Relaxed structures: Sc4P3Te

The amount of Ta in Sc4P3Te was varied, by putting it in place of one Sc atom (3-fold site) in cells of 64 and 16 atoms. In each cell the atoms and the lattice relaxed.

Sc4P3Te (P63/mmc), relaxed in AM05 (Quantum ESPRESSO):
{"group": "P6_3/mmc", "cell": {"a": 3.799, "c": 24.982}, "sites": [["P", "2a", 0, 0, 0], ["P", "4f", "1/3", "2/3", 0.6184], ["Sc", "4e", 0, 0, 0.1718], ["Sc", "4f", "1/3", "2/3", 0.0574], ["Te", "2c", "1/3", "2/3", 0.25]]}

Sc4P3Te (P63/mmc), relaxed in r2SCAN+SOC (our DFT code):
{"group": "P6_3/mmc", "cell": {"a": 3.845, "c": 25.325}, "sites": [["P", "2a", 0, 0, 0], ["P", "4f", "1/3", "2/3", 0.619], ["Sc", "4e", 0, 0, 0.172], ["Sc", "4f", "1/3", "2/3", 0.0574], ["Te", "2c", "1/3", "2/3", 0.25]]}

Ta substituting for Sc (3-fold site) in Sc4P3Te (P63/mmc), 3.12% Ta, relaxed in r2SCAN (our DFT code):
{"group": "P3m1", "cell": {"a": 7.673, "c": 25.297}, "sites": [["P", "1a", 0, 0, 0], ["P", "1a", 0, 0, 0.4994], ["P", "1b", "1/3", "2/3", 0.1186], ["P", "1b", "1/3", "2/3", 0.3793], ["P", "1c", "2/3", "1/3", 0.6188], ["P", "1c", "2/3", "1/3", 0.8815], ["P", "3d", 0.0002, 0.5001, 0.4996], ["P", "3d", 0.1666, 0.3333, 0.6189], ["P", "3d", 0.1667, 0.3335, 0.8816], ["P", "3d", 0.3271, 0.1636, 0.12], ["P", "3d", 0.334, 0.167, 0.3805], ["P", "3d", 0.5004, 0.0008, 0.001], ["Sc", "1a", 0, 0, 0.328], ["Sc", "1a", 0, 0, 0.6721], ["Sc", "1a", 0, 0, 0.8285], ["Sc", "1b", "1/3", "2/3", 0.5571], ["Sc", "1b", "1/3", "2/3", 0.9446], ["Sc", "1c", "2/3", "1/3", 0.06], ["Sc", "1c", "2/3", "1/3", 0.442], ["Sc", "3d", 0.0004, 0.5002, 0.8285], ["Sc", "3d", 0.0029, 0.5014, 0.1724], ["Sc", "3d", 0.1652, 0.3305, 0.0588], ["Sc", "3d", 0.167, 0.3339, 0.4418], ["Sc", "3d", 0.3331, 0.1666, 0.5571], ["Sc", "3d", 0.3344, 0.1672, 0.9438], ["Sc", "3d", 0.5, 0.0001, 0.6721], ["Sc", "3d", 0.501, 0.0021, 0.3268], ["Ta", "1a", 0, 0, 0.1672], ["Te", "1b", "1/3", "2/3", 0.7503], ["Te", "1c", "2/3", "1/3", 0.2489], ["Te", "3d", 0.1635, 0.327, 0.2481], ["Te", "3d", 0.3333, 0.1667, 0.7503]]}

Ta substituting for Sc (3-fold site) in Sc4P3Te (P63/mmc), 3.12% Ta, relaxed in PBEsol (our DFT code):
{"group": "P3m1", "cell": {"a": 7.579, "c": 24.936}, "sites": [["P", "1a", 0, 0, 0], ["P", "1a", 0, 0, 0.4994], ["P", "1b", "1/3", "2/3", 0.118], ["P", "1b", "1/3", "2/3", 0.3797], ["P", "1c", "2/3", "1/3", 0.6183], ["P", "1c", "2/3", "1/3", 0.8821], ["P", "3d", 0.0002, 0.5001, 0.4996], ["P", "3d", 0.1666, 0.3333, 0.6184], ["P", "3d", 0.1667, 0.3335, 0.8822], ["P", "3d", 0.3281, 0.1641, 0.1193], ["P", "3d", 0.3341, 0.167, 0.3811], ["P", "3d", 0.5004, 0.0007, 0.0011], ["Sc", "1a", 0, 0, 0.3283], ["Sc", "1a", 0, 0, 0.6721], ["Sc", "1a", 0, 0, 0.8287], ["Sc", "1b", "1/3", "2/3", 0.5571], ["Sc", "1b", "1/3", "2/3", 0.9444], ["Sc", "1c", "2/3", "1/3", 0.0599], ["Sc", "1c", "2/3", "1/3", 0.4421], ["Sc", "3d", 0.0003, 0.5002, 0.8286], ["Sc", "3d", 0.0032, 0.5016, 0.1722], ["Sc", "3d", 0.1654, 0.3308, 0.0585], ["Sc", "3d", 0.1671, 0.3341, 0.4418], ["Sc", "3d", 0.3331, 0.1665, 0.5571], ["Sc", "3d", 0.3343, 0.1672, 0.9437], ["Sc", "3d", 0.5001, 0.0001, 0.672], ["Sc", "3d", 0.5012, 0.0024, 0.3269], ["Ta", "1a", 0, 0, 0.1676], ["Te", "1b", "1/3", "2/3", 0.7504], ["Te", "1c", "2/3", "1/3", 0.2487], ["Te", "3d", 0.1635, 0.327, 0.2481], ["Te", "3d", 0.3334, 0.1667, 0.7503]]}

Ta substituting for Sc (3-fold site) in Sc4P3Te (P63/mmc), 3.12% Ta, relaxed in r2SCAN+SOC (our DFT code):
{"group": "P3m1", "cell": {"a": 7.672, "c": 25.294}, "sites": [["P", "1a", 0, 0, 0], ["P", "1a", 0, 0, 0.4994], ["P", "1b", "1/3", "2/3", 0.1187], ["P", "1b", "1/3", "2/3", 0.3793], ["P", "1c", "2/3", "1/3", 0.6188], ["P", "1c", "2/3", "1/3", 0.8815], ["P", "3d", 0.0002, 0.5001, 0.4996], ["P", "3d", 0.1666, 0.3333, 0.6189], ["P", "3d", 0.1667, 0.3334, 0.8816], ["P", "3d", 0.3272, 0.1636, 0.12], ["P", "3d", 0.334, 0.167, 0.3805], ["P", "3d", 0.5004, 0.0008, 0.001], ["Sc", "1a", 0, 0, 0.328], ["Sc", "1a", 0, 0, 0.6721], ["Sc", "1a", 0, 0, 0.8285], ["Sc", "1b", "1/3", "2/3", 0.5571], ["Sc", "1b", "1/3", "2/3", 0.9445], ["Sc", "1c", "2/3", "1/3", 0.0599], ["Sc", "1c", "2/3", "1/3", 0.442], ["Sc", "3d", 0.0003, 0.5002, 0.8285], ["Sc", "3d", 0.0028, 0.5014, 0.1724], ["Sc", "3d", 0.1652, 0.3305, 0.0588], ["Sc", "3d", 0.167, 0.3339, 0.4418], ["Sc", "3d", 0.3331, 0.1666, 0.5571], ["Sc", "3d", 0.3344, 0.1672, 0.9438], ["Sc", "3d", 0.5, 0.0001, 0.6721], ["Sc", "3d", 0.501, 0.002, 0.3268], ["Ta", "1a", 0, 0, 0.1673], ["Te", "1b", "1/3", "2/3", 0.7503], ["Te", "1c", "2/3", "1/3", 0.2489], ["Te", "3d", 0.1635, 0.327, 0.2481], ["Te", "3d", 0.3333, 0.1667, 0.7503]]}

Ta substituting for Sc (3-fold site) in Sc4P3Te (P63/mmc), 3.12% Ta, relaxed in HSE06 (our DFT code):
{"group": "P3m1", "cell": {"a": 7.645, "c": 25.21}, "sites": [["P", "1a", 0, 0, 0], ["P", "1a", 0, 0, 0.4993], ["P", "1b", "1/3", "2/3", 0.1185], ["P", "1b", "1/3", "2/3", 0.3791], ["P", "1c", "2/3", "1/3", 0.6187], ["P", "1c", "2/3", "1/3", 0.8816], ["P", "3d", 0.0003, 0.5001, 0.4995], ["P", "3d", 0.1666, 0.3332, 0.6189], ["P", "3d", 0.1667, 0.3334, 0.8816], ["P", "3d", 0.3284, 0.1642, 0.1198], ["P", "3d", 0.3341, 0.1671, 0.3805], ["P", "3d", 0.5003, 0.0006, 0.0011], ["Sc", "1a", 0, 0, 0.3279], ["Sc", "1a", 0, 0, 0.6721], ["Sc", "1a", 0, 0, 0.8286], ["Sc", "1b", "1/3", "2/3", 0.557], ["Sc", "1b", "1/3", "2/3", 0.945], ["Sc", "1c", "2/3", "1/3", 0.0602], ["Sc", "1c", "2/3", "1/3", 0.442], ["Sc", "3d", 0.0005, 0.5003, 0.8285], ["Sc", "3d", 0.0026, 0.5013, 0.1723], ["Sc", "3d", 0.1647, 0.3293, 0.0592], ["Sc", "3d", 0.167, 0.334, 0.4418], ["Sc", "3d", 0.3331, 0.1665, 0.557], ["Sc", "3d", 0.3347, 0.1674, 0.9441], ["Sc", "3d", 0.5001, 0.0001, 0.6721], ["Sc", "3d", 0.5011, 0.0022, 0.3265], ["Ta", "1a", 0, 0, 0.1676], ["Te", "1b", "1/3", "2/3", 0.7503], ["Te", "1c", "2/3", "1/3", 0.2488], ["Te", "3d", 0.1631, 0.3263, 0.248], ["Te", "3d", 0.3333, 0.1667, 0.7503]]}

Ta substituting for Sc (3-fold site) in Sc4P3Te (P63/mmc), 12.5% Ta, relaxed in r2SCAN (our DFT code):
16
Lattice="3.8088 0 0 -1.9044 3.2985 0 0 0 25.2491" pbc="T T T"
P 0 0 0.08
Sc 0 2.199 1.62
P 1.904 1.099 3.083
Ta 0 0 4.272
Te 0 2.199 6.183
Sc 0 0 8.196
P 1.904 1.099 9.551
Sc 0 2.199 11.103
P 0 0 12.581
Sc 1.904 1.099 14.039
P 0 2.199 15.612
Sc 0 0 16.968
Te 1.904 1.099 18.956
Sc 0 0 20.932
P 0 2.199 22.297
Sc 1.904 1.099 23.895

Ta substituting for Sc (3-fold site) in Sc4P3Te (P63/mmc), 12.5% Ta, relaxed in PBEsol (our DFT code):
16
Lattice="3.7601 0 0 -1.88 3.2563 0 0 0 24.956" pbc="T T T"
P 0 0 0.074
Sc 0 2.171 1.581
P 1.88 1.085 3.02
Ta 0 0 4.228
Te 0 2.171 6.122
Sc 0 0 8.114
P 1.88 1.085 9.463
Sc 0 2.171 10.982
P 0 0 12.44
Sc 1.88 1.085 13.881
P 0 2.171 15.42
Sc 0 0 16.771
Te 1.88 1.085 18.734
Sc 0 0 20.688
P 0 2.171 22.048
Sc 1.88 1.085 23.604

Ta substituting for Sc (3-fold site) in Sc4P3Te (P63/mmc), 12.5% Ta, relaxed in AM05 (Quantum ESPRESSO):
16
Lattice="3.7606 0 0 -1.8803 3.2567 0 0 0 24.9627" pbc="T T T"
P 0 0 0.076
Sc 0 2.171 1.583
P 1.88 1.086 3.02
Ta 0 0 4.223
Te 0 2.171 6.12
Sc 0 0 8.115
P 1.88 1.086 9.466
Sc 0 2.171 10.984
P 0 0 12.443
Sc 1.88 1.086 13.884
P 0 2.171 15.423
Sc 0 0 16.774
Te 1.88 1.086 18.741
Sc 0 0 20.698
P 0 2.171 22.058
Sc 1.88 1.086 23.614

Ta substituting for Sc (3-fold site) in Sc4P3Te (P63/mmc), 12.5% Ta, relaxed in r2SCAN+SOC (our DFT code):
16
Lattice="3.8094 0 0 -1.9047 3.299 0 0 0 25.2471" pbc="T T T"
P 0 0 0.08
Sc 0 2.199 1.619
P 1.905 1.1 3.085
Ta 0 0 4.269
Te 0 2.199 6.182
Sc 0 0 8.196
P 1.905 1.1 9.55
Sc 0 2.199 11.102
P 0 0 12.579
Sc 1.905 1.1 14.038
P 0 2.199 15.611
Sc 0 0 16.967
Te 1.905 1.1 18.954
Sc 0 0 20.932
P 0 2.199 22.295
Sc 1.905 1.1 23.894

Ta substituting for Sc (3-fold site) in Sc4P3Te (P63/mmc), 12.5% Ta, relaxed in HSE06 (our DFT code):
16
Lattice="3.7932 0 0 -1.8966 3.285 0 0 0 25.1806" pbc="T T T"
P 0 0 0.08
Sc 0 2.19 1.628
P 1.897 1.095 3.063
Ta 0 0 4.264
Te 0 2.19 6.164
Sc 0 0 8.172
P 1.897 1.095 9.528
Sc 0 2.19 11.072
P 0 0 12.547
Sc 1.897 1.095 13.997
P 0 2.19 15.569
Sc 0 0 16.92
Te 1.897 1.095 18.903
Sc 0 0 20.874
P 0 2.19 22.235
Sc 1.897 1.095 23.84
